Orthorhombic Cu2Ag from first principles

Cu2Ag was built from Cu2In (Cmcm) by replacing In by Ag.

Structure relaxed by r2SCAN in our DFT code. Relaxed separately: PBEsol (our DFT code).

Computing times, on virtual CPUs of a shared AMD EPYC server
Method | k-points | One run
r2SCAN (our DFT code) | 9×9×8 | 65 s on 1 CPU
PBEsol (our DFT code) | 9×9×8 | 37 s on 1 CPU
r2SCAN+SOC (our DFT code) | 9×9×8 | 87 s on 2 CPUs
HSE06 (our DFT code) | 7×7×7 | 48 s on 4 CPUs
One run is the wall time to compute the 6-atom cell from scratch, at fixed geometry with those k-points, plus any analysis of its bands, orbitals and charges, which differs between methods.

The plasma energy is the unscreened one, from the bands' slopes on the Fermi surface, which was sampled on a fine grid of its own, and not on the k-mesh. It is not the plasmon's energy, which is shifted by transitions between bands. Among metals that have been measured, Drude fits to optical data mostly come within 10% of such values for simple and noble metals. They are up to about 40% lower for transition metals and their compounds, and lower still for strongly correlated ones. The mean over directions is a root mean square. The resistivity is only the part that phonons cause in a perfect, ordered crystal, by the Boltzmann equation with harmonic phonons and no thermal expansion. In tests, half of 74 compounds measured 1.1 to 2 times r2SCAN's value, or 1.2 to 2.1 times PBEsol's, in part from their defects. A quarter measured more, carbides often several times as much, and a few about a third less than was computed. The mean over directions is the inverse of the mean conductivity, and is near a polycrystal's value.

Property | r2SCAN | PBEsol
Formation energy (eV/atom) | 0.108 | 0.094
Volume per atom (Å³) | 13.47 | 13.19
Resistivity from phonons at 300 K (mean over directions), in μΩ cm | 2.99 | 2.78
Drude plasma energy (mean over directions), in eV | 8.44 | 8.36

It has no band gap in r2SCAN. It has none in HSE06 either. Local-orbital LDA in the program SIESTA has no result, as it relaxes the crystal to another structure.

At 0 K, r2SCAN finds no imaginary vibration in a supercell of 162 atoms. In r2SCAN it is unstable against its elements.

data_Cu2Ag
_symmetry_space_group_name_H-M 'Cmcm'
_symmetry_Int_Tables_number 63
_cell_length_a 8.618
_cell_length_b 4.377
_cell_length_c 4.286
_cell_angle_alpha 90
_cell_angle_beta 90
_cell_angle_gamma 90
loop_
_atom_site_label
_atom_site_fract_x
_atom_site_fract_y
_atom_site_fract_z
Cu1 0.3182 0.3115 0.25
Ag1 0 0.2912 0.25